Monoclinic W4S2Te3Se3 from first principles

This crystal was built from Mo2STe3 (Pmn21; itself made from MoTe2 by substitution) by replacing 50% of the Te by Se in an ordered pattern, then replacing Mo by W.

r2SCAN+rVV10: meta-GGA DFT, gave the structure
HSE06: hybrid DFT, at the r2SCAN+rVV10 geometry
rVV10: plane-wave DFT, relaxed for itself

Computing times, on virtual CPUs of a shared AMD EPYC server
Method | k-points | One run
r2SCAN+rVV10 | 9×5×2 | 1.8 min on 2 CPUs
rVV10 | 9×5×2 | 2.4 min on 1 CPU
HSE06 | 5×3×1 | 1.9 min on 1 CPU
One run is the wall time to compute the 12-atom cell from scratch, at fixed geometry with those k-points, plus any analysis of its bands, orbitals and charges, which differs between methods.

Spin-orbit coupling is left out of the properties listed below, though the crystal holds Te and W. The formation energy's elemental references include the S8 molecule.

The crystal is monoclinic (Pm). Its primitive cell in fractional coordinates:
a, b, c = 3.352, 5.801, 13.429 Å; α, β, γ = 89.42°, 90°, 90°
S 0 0.4105 0.3695
S 0.5 0.5837 0.8663
W 0 0.0839 0.2598
W 0.5 0.912 0.7543
W 0.5 0.5736 0.2594
W 0 0.4297 0.7541
Te 0 0.0923 0.6153
Te 0.5 0.9147 0.1205
Te 0 0.4162 0.1166
Se 0.5 0.9081 0.3808
Se 0 0.0859 0.8745
Se 0.5 0.5895 0.6289

Band gap (eV): r2SCAN+rVV10 gives 0.84, HSE06 gives 1.18, rVV10 gives 0.68
Formation energy (eV/atom): r2SCAN+rVV10 gives −0.471, rVV10 gives −0.352
Volume per atom (Å³): r2SCAN+rVV10 gives 21.76, rVV10 gives 22.52
Bulk modulus (GPa): r2SCAN+rVV10 gives 49, rVV10 gives 49
Harmonic-mean electron mass (m_e): r2SCAN+rVV10 gives 0.512
Harmonic-mean hole mass (m_e): r2SCAN+rVV10 gives 0.95
Shear modulus (GPa): r2SCAN+rVV10 gives 37, rVV10 gives 33
Highest TO phonon at Γ (cm⁻¹): rVV10 gives 359

In r2SCAN+rVV10 the gap is indirect; the valence edge is mainly W d; the conduction edge is mainly W d.

At 0 K, rVV10 finds no imaginary vibration at the zone centre.